Crystal record: CaCu5O6 (P3m1)

This crystal was built from MgZn5O6 (P3m1; itself made from ZnO by substitution) by replacing Zn by Cu, then replacing Mg by Ca.

Structure relaxed by PBE in the program VASP.

Computing times, on virtual CPUs of a shared server
Method | k-points | One run
PBE (VASP) | 11×11×2 | 3.2 min on 8 CPUs
One run is the wall time to compute the 12-atom cell from scratch, at fixed geometry with those k-points, plus any analysis of its bands, orbitals and charges, which differs between methods.

A machine-learned potential finds that this structure, once disturbed, distorts and gains at least 30 meV per atom. The density of states is a broadened average over interpolated bands, and can be 20% or more from the value at the Fermi level itself. PBE often misses the gap of magnetic compounds like this one. The spins were started parallel, and another order may lie lower. The k-mesh alone can make changes of about 3% in the density of states, so its trend here is hardly resolved.

The crystal is trigonal (P3m1). Its primitive cell in fractional coordinates:
a, b, c = 3.307, 3.307, 16.029 Å; α, β, γ = 90°, 90°, 120°
O 0.6667 0.3333 0.2758
O 0.3333 0.6667 0.1145
O 0.6667 0.3333 0.6383
O 0.3333 0.6667 0.4785
O 0.6667 0.3333 0.9564
O 0.3333 0.6667 0.7965
Ca 0.3333 0.6667 0.3351
Cu 0.6667 0.3333 0.1537
Cu 0.3333 0.6667 0.9926
Cu 0.6667 0.3333 0.5123
Cu 0.6667 0.3333 0.8335
Cu 0.3333 0.6667 0.6735

Formation energy (eV/atom): PBE gives −0.763
Spin moment per atom (μB): PBE gives 0.25
Volume per atom (Å³): PBE gives 12.65
Density of states within 0.4 eV of E_F (states/eV per atom): PBE gives 0.95

It has no band gap in PBE, and the states at the Fermi level are mainly Cu d and O p. PBE in the program GPAW has no result, as it didn't converge within the allowed steps. The machine-learned potential MACE-MPA-0 has no result, as it relaxes the crystal to another structure.